Relaxed structures: BaZnSe2

Hydrostatic pressure was applied to BaZnSe2. The atoms and the lattice relaxed at each pressure.

BaZnSe2 (P3m1), unstable to distortion according to a learned potential, relaxed in PBE (Quantum ESPRESSO):
{"group": "P3m1", "cell": {"a": 4.491, "c": 7.935}, "sites": [["Ba", "1b", "1/3", "2/3", 0.5134], ["Se", "1a", 0, 0, 0.3178], ["Se", "1b", "1/3", "2/3", 0.9207], ["Zn", "1a", 0, 0, 0.0087]]}

BaZnSe2 (P3m1), at 0.5 GPa, relaxed in PBE (Quantum ESPRESSO):
{"group": "P3m1", "cell": {"a": 4.45, "c": 7.93}, "sites": [["Ba", "1b", "1/3", "2/3", 0.515], ["Se", "1a", 0, 0, 0.3169], ["Se", "1b", "1/3", "2/3", 0.9205], ["Zn", "1a", 0, 0, 0.0082]]}

BaZnSe2 (P3m1), at 1 GPa, relaxed in PBE (Quantum ESPRESSO):
{"group": "P3m1", "cell": {"a": 4.413, "c": 7.925}, "sites": [["Ba", "1b", "1/3", "2/3", 0.5165], ["Se", "1a", 0, 0, 0.316], ["Se", "1b", "1/3", "2/3", 0.9204], ["Zn", "1a", 0, 0, 0.0078]]}

BaZnSe2 (P3m1), at 1.5 GPa, relaxed in PBE (Quantum ESPRESSO):
{"group": "P3m1", "cell": {"a": 4.378, "c": 7.92}, "sites": [["Ba", "1b", "1/3", "2/3", 0.5178], ["Se", "1a", 0, 0, 0.3153], ["Se", "1b", "1/3", "2/3", 0.9202], ["Zn", "1a", 0, 0, 0.0074]]}

BaZnSe2 (P3m1), at 2 GPa, relaxed in PBE (Quantum ESPRESSO):
{"group": "P3m1", "cell": {"a": 4.346, "c": 7.914}, "sites": [["Ba", "1b", "1/3", "2/3", 0.5189], ["Se", "1a", 0, 0, 0.3145], ["Se", "1b", "1/3", "2/3", 0.92], ["Zn", "1a", 0, 0, 0.0072]]}
